Relaxed structures: Ti2PdN

One point defect at a time was put into Ti2PdN: N vacancy; Pd vacancy; Ti-on-Pd antisite. The perfect cell has 28 atoms. Its lattice was held, and the atoms relaxed.

Ti2PdN (R-3m), relaxed in PBEsol:
{"group": "R-3m", "cell": {"a": 2.933, "c": 19.993}, "sites": [["N", "3b", 0, 0, 0.5], ["Pd", "3a", 0, 0, 0], ["Ti", "6c", 0, 0, 0.2247]]}

A neutral N vacancy in Ti2PdN (R-3m), 28-atom cell, relaxed in r2SCAN:
{"group": "R-3", "cell": {"a": 7.823, "c": 20.11}, "sites": [["N", "18f", 0.0479, 0.8092, 0.6665], ["Pd", "3b", 0, 0, 0.5], ["Pd", "18f", 0.0502, 0.8116, 0.1668], ["Ti", "6c", 0, 0, 0.2757], ["Ti", "18f", 0.0457, 0.8071, 0.391], ["Ti", "18f", 0.0482, 0.8038, 0.9397]]}

A neutral N vacancy in Ti2PdN (R-3m), 28-atom cell, relaxed in PBEsol:
{"group": "R-3", "cell": {"a": 7.761, "c": 19.993}, "sites": [["N", "18f", 0.0481, 0.2393, 0.1665], ["Pd", "3a", 0, 0, 0], ["Pd", "18f", 0.0504, 0.2384, 0.6668], ["Ti", "6c", 0, 0, 0.2241], ["Ti", "18f", 0.0459, 0.2385, 0.8909], ["Ti", "18f", 0.0483, 0.2442, 0.4397]]}

A neutral Pd vacancy in Ti2PdN (R-3m), 28-atom cell, relaxed in r2SCAN:
{"group": "R-3", "cell": {"a": 7.823, "c": 20.11}, "sites": [["N", "3b", 0, 0, 0.5], ["N", "18f", 0.0461, 0.8081, 0.1664], ["Pd", "18f", 0.0445, 0.8069, 0.6671], ["Ti", "6c", 0, 0, 0.2243], ["Ti", "18f", 0.0477, 0.8094, 0.442], ["Ti", "18f", 0.0486, 0.8086, 0.8932]]}

A neutral Pd vacancy in Ti2PdN (R-3m), 28-atom cell, relaxed in PBEsol:
{"group": "R-3", "cell": {"a": 7.761, "c": 19.993}, "sites": [["N", "3b", 0, 0, 0.5], ["N", "18f", 0.0462, 0.2378, 0.1661], ["Pd", "18f", 0.0445, 0.2368, 0.667], ["Ti", "6c", 0, 0, 0.2238], ["Ti", "18f", 0.0478, 0.2383, 0.4421], ["Ti", "18f", 0.0485, 0.2411, 0.8929]]}

A neutral Ti-on-Pd antisite in Ti2PdN (R-3m), 28-atom cell, relaxed in r2SCAN:
{"group": "R-3", "cell": {"a": 7.823, "c": 20.11}, "sites": [["N", "3b", 0, 0, 0.5], ["N", "18f", 0.0489, 0.8107, 0.1682], ["Pd", "18f", 0.046, 0.7986, 0.6668], ["Ti", "3a", 0, 0, 0], ["Ti", "6c", 0, 0, 0.2282], ["Ti", "18f", 0.0449, 0.8078, 0.441], ["Ti", "18f", 0.0467, 0.8103, 0.8887]]}

A neutral Ti-on-Pd antisite in Ti2PdN (R-3m), 28-atom cell, relaxed in PBEsol:
{"group": "R-3", "cell": {"a": 7.761, "c": 19.993}, "sites": [["N", "3b", 0, 0, 0.5], ["N", "18f", 0.0488, 0.2379, 0.168], ["Pd", "18f", 0.0455, 0.2458, 0.6667], ["Ti", "3a", 0, 0, 0], ["Ti", "6c", 0, 0, 0.2275], ["Ti", "18f", 0.0451, 0.2373, 0.4413], ["Ti", "18f", 0.047, 0.2372, 0.8891]]}
